Relaxed structures: Ba2F2BrI

In Ba2F2BrI, one Br atom in 4 was replaced by S or Te. All runs used one cell of 24 atoms, in which the atoms and the lattice relaxed.

Ba2F2BrI (P4mm), relaxed in HSE06:
{"group": "P4mm", "cell": {"a": 4.548, "c": 8.149}, "sites": [["Ba", "1a", 0, 0, 0.0016], ["Ba", "1b", 0.5, 0.5, 0.6534], ["Br", "1b", 0.5, 0.5, 0.1399], ["F", "2c", 0, 0.5, 0.8194], ["I", "1a", 0, 0, 0.4553]]}

Ba2F2BrI (P4mm), relaxed in r2SCAN+D3(BJ)-ATM:
{"group": "P4mm", "cell": {"a": 4.56, "c": 7.885}, "sites": [["Ba", "1a", 0, 0, 0.001], ["Ba", "1b", 0.5, 0.5, 0.6485], ["Br", "1b", 0.5, 0.5, 0.145], ["F", "2c", 0, 0.5, 0.8189], ["I", "1a", 0, 0, 0.4566]]}

Ba2F2BrI (P4mm), relaxed in HISS:
{"group": "P4mm", "cell": {"a": 4.54, "c": 8.04}, "sites": [["Ba", "1a", 0, 0, 0.002], ["Ba", "1b", 0.5, 0.5, 0.6514], ["Br", "1b", 0.5, 0.5, 0.1418], ["F", "2c", 0, 0.5, 0.8194], ["I", "1a", 0, 0, 0.455]]}

S substituting for Br in Ba2F2BrI (P4mm), 1 in 4, spin-polarized, relaxed in HSE06:
{"group": "I4mm", "cell": {"a": 9.048, "c": 16.49}, "sites": [["Ba", "2a", 0, 0, 0.4157], ["Ba", "2a", 0, 0, 0.929], ["Ba", "4b", 0, 0.5, 0.4217], ["Ba", "8c", 0.2471, 0.2471, 0.7476], ["Br", "2a", 0, 0, 0.1789], ["Br", "4b", 0, 0.5, 0.1804], ["F", "8d", 0, 0.2463, 0.8421], ["F", "8d", 0, 0.2523, 0.3381], ["I", "8c", 0.245, 0.245, 0.523], ["S", "2a", 0, 0, 0.6916]]}

S substituting for Br in Ba2F2BrI (P4mm), 1 in 4, spin-polarized, relaxed in PBEsol:
{"group": "I4mm", "cell": {"a": 8.939, "c": 15.903}, "sites": [["Ba", "2a", 0, 0, 0.4163], ["Ba", "2a", 0, 0, 0.9333], ["Ba", "4b", 0, 0.5, 0.4251], ["Ba", "8c", 0.246, 0.246, 0.747], ["Br", "2a", 0, 0, 0.1743], ["Br", "4b", 0, 0.5, 0.1757], ["F", "8d", 0, 0.2459, 0.8434], ["F", "8d", 0, 0.2535, 0.3376], ["I", "8c", 0.2432, 0.2432, 0.5242], ["S", "2a", 0, 0, 0.6882]]}

S substituting for Br in Ba2F2BrI (P4mm), 1 in 4, spin-polarized, relaxed in r2SCAN:
{"group": "I4mm", "cell": {"a": 9.086, "c": 16.182}, "sites": [["Ba", "2a", 0, 0, 0.4154], ["Ba", "2a", 0, 0, 0.931], ["Ba", "4b", 0, 0.5, 0.4226], ["Ba", "8c", 0.2467, 0.2467, 0.7478], ["Br", "2a", 0, 0, 0.178], ["Br", "4b", 0, 0.5, 0.1797], ["F", "8d", 0, 0.2459, 0.8426], ["F", "8d", 0, 0.2527, 0.3378], ["I", "8c", 0.2445, 0.2445, 0.5225], ["S", "2a", 0, 0, 0.6907]]}

S substituting for Br in Ba2F2BrI (P4mm), 1 in 4, spin-polarized, relaxed in r2SCAN+D3(BJ)-ATM:
{"group": "I4mm", "cell": {"a": 9.06, "c": 15.997}, "sites": [["Ba", "2a", 0, 0, 0.4159], ["Ba", "2a", 0, 0, 0.9327], ["Ba", "4b", 0, 0.5, 0.4241], ["Ba", "8c", 0.2465, 0.2465, 0.7475], ["Br", "2a", 0, 0, 0.176], ["Br", "4b", 0, 0.5, 0.1778], ["F", "8d", 0, 0.2459, 0.843], ["F", "8d", 0, 0.253, 0.3376], ["I", "8c", 0.244, 0.244, 0.5229], ["S", "2a", 0, 0, 0.6896]]}

S substituting for Br in Ba2F2BrI (P4mm), 1 in 4, spin-polarized, relaxed in HISS:
{"group": "I4mm", "cell": {"a": 9.029, "c": 16.292}, "sites": [["Ba", "2a", 0, 0, 0.4161], ["Ba", "2a", 0, 0, 0.9303], ["Ba", "4b", 0, 0.5, 0.4226], ["Ba", "8c", 0.2471, 0.2471, 0.7473], ["Br", "2a", 0, 0, 0.1779], ["Br", "4b", 0, 0.5, 0.1794], ["F", "8d", 0, 0.2463, 0.8423], ["F", "8d", 0, 0.2524, 0.3379], ["I", "8c", 0.2448, 0.2448, 0.5233], ["S", "2a", 0, 0, 0.691]]}

Te substituting for Br in Ba2F2BrI (P4mm), 1 in 4, spin-polarized, relaxed in HSE06:
{"group": "I4mm", "cell": {"a": 9.123, "c": 16.581}, "sites": [["Ba", "2a", 0, 0, 0.4207], ["Ba", "2a", 0, 0, 0.9253], ["Ba", "4b", 0, 0.5, 0.4203], ["Ba", "8c", 0.2475, 0.2475, 0.2502], ["Br", "2a", 0, 0, 0.1804], ["Br", "4b", 0, 0.5, 0.1847], ["F", "8d", 0, 0.247, 0.8409], ["F", "8d", 0, 0.2492, 0.3407], ["I", "8c", 0.2489, 0.2489, 0.5213], ["Te", "2a", 0, 0, 0.6734]]}

Te substituting for Br in Ba2F2BrI (P4mm), 1 in 4, spin-polarized, relaxed in PBEsol:
{"group": "I4mm", "cell": {"a": 9.017, "c": 15.932}, "sites": [["Ba", "2a", 0, 0, 0.4222], ["Ba", "2a", 0, 0, 0.9283], ["Ba", "4b", 0, 0.5, 0.4239], ["Ba", "8c", 0.2479, 0.2479, 0.2492], ["Br", "2a", 0, 0, 0.1759], ["Br", "4b", 0, 0.5, 0.1796], ["F", "8d", 0, 0.2474, 0.8417], ["F", "8d", 0, 0.25, 0.3408], ["I", "8c", 0.2481, 0.2481, 0.5229], ["Te", "2a", 0, 0, 0.6706]]}

Te substituting for Br in Ba2F2BrI (P4mm), 1 in 4, spin-polarized, relaxed in r2SCAN:
{"group": "I4mm", "cell": {"a": 9.17, "c": 16.234}, "sites": [["Ba", "2a", 0, 0, 0.421], ["Ba", "2a", 0, 0, 0.9266], ["Ba", "4b", 0, 0.5, 0.4212], ["Ba", "8c", 0.2476, 0.2476, 0.2503], ["Br", "2a", 0, 0, 0.1797], ["Br", "4b", 0, 0.5, 0.1838], ["F", "8d", 0, 0.2469, 0.8411], ["F", "8d", 0, 0.2493, 0.3408], ["I", "8c", 0.2492, 0.2492, 0.5207], ["Te", "2a", 0, 0, 0.6734]]}

Te substituting for Br in Ba2F2BrI (P4mm), 1 in 4, spin-polarized, relaxed in r2SCAN+D3(BJ)-ATM:
{"group": "I4mm", "cell": {"a": 9.145, "c": 16.016}, "sites": [["Ba", "2a", 0, 0, 0.4218], ["Ba", "2a", 0, 0, 0.928], ["Ba", "4b", 0, 0.5, 0.423], ["Ba", "8c", 0.2477, 0.2477, 0.2499], ["Br", "2a", 0, 0, 0.1778], ["Br", "4b", 0, 0.5, 0.1813], ["F", "8d", 0, 0.2473, 0.8414], ["F", "8d", 0, 0.2496, 0.3408], ["I", "8c", 0.249, 0.249, 0.5212], ["Te", "2a", 0, 0, 0.6728]]}

Te substituting for Br in Ba2F2BrI (P4mm), 1 in 4, spin-polarized, relaxed in HISS:
{"group": "I4mm", "cell": {"a": 9.108, "c": 16.369}, "sites": [["Ba", "2a", 0, 0, 0.4214], ["Ba", "2a", 0, 0, 0.9261], ["Ba", "4b", 0, 0.5, 0.4212], ["Ba", "8c", 0.2474, 0.2474, 0.2499], ["Br", "2a", 0, 0, 0.1798], ["Br", "4b", 0, 0.5, 0.1839], ["F", "8d", 0, 0.2472, 0.8408], ["F", "8d", 0, 0.2491, 0.3408], ["I", "8c", 0.2493, 0.2493, 0.5215], ["Te", "2a", 0, 0, 0.6729]]}
